Tetragonal CaPbF4 from first principles

CaPbF4 was built from BaPbF4 (P4/nmm; itself made from BaSnF4 by substitution) by replacing Ba by Ca.

We optimised the atoms and lattice with plane-wave PBE+D3(BJ) in VASP, keeping the symmetry. We then ran the hybrid HSE06@PBE (GPAW) on the result. For comparison we relaxed it with the machine-learned potential PET-MAD-S 1.6+D3(BJ).

Computing times, on virtual CPUs of a shared server
Method | k-points | One run
PBE+D3(BJ) (VASP) | 6×6×3 | not given
HSE06@PBE (GPAW) | 3×3×2 | 2.7 min on 2 CPUs
PET-MAD-S 1.6+D3(BJ) | n/a | under 1 s on 1 CPU
One run is the wall time to compute the 12-atom cell from scratch, at fixed geometry with those k-points, plus any analysis of its bands, orbitals and charges, which differs between methods.

A machine-learned potential finds that this structure, once disturbed, distorts and gains at least 149 meV per atom. The HSE06@PBE k-mesh misses a band edge, which was reached by a step of 0.51 eV along the PBE+D3(BJ) bands. Spin-orbit coupling is left out of the properties listed below, though the crystal holds Pb.

{"space_group": "P4/nmm (No. 129, origin choice 1)", "abc_angstrom": [4.448, 4.448, 9.587], "angles": [90, 90, 90], "sites": [["F", "4f", 0, 0, 0.195], ["F", "2b", 0, 0, 0.5], ["F", "2c", 0, 0.5, 0.3521], ["Ca", "2c", 0.5, 0, 0.4084], ["Pb", "2c", 0, 0.5, 0.1217]]}

Pb has 5 F at 2.21 to 2.33 Å.

Band gap (eV): PBE+D3(BJ) gives 4.17, HSE06@PBE gives 5.35
Formation energy (eV/atom): PBE+D3(BJ) gives −2.994, PET-MAD-S 1.6+D3(BJ) gives −3.251
Volume per atom (Å³): PBE+D3(BJ) gives 15.81, PET-MAD-S 1.6+D3(BJ) gives 15.27
Harmonic-mean electron mass (m_e): PBE+D3(BJ) gives 0.645

In PBE+D3(BJ) the gap is nearly direct; the valence edge is mainly F p and Pb s; the conduction edge is mainly Pb p and F p.

At 0 K, PET-MAD-S 1.6+D3(BJ) finds it unstable, with imaginary vibration at the zone centre (down to 96i cm⁻¹).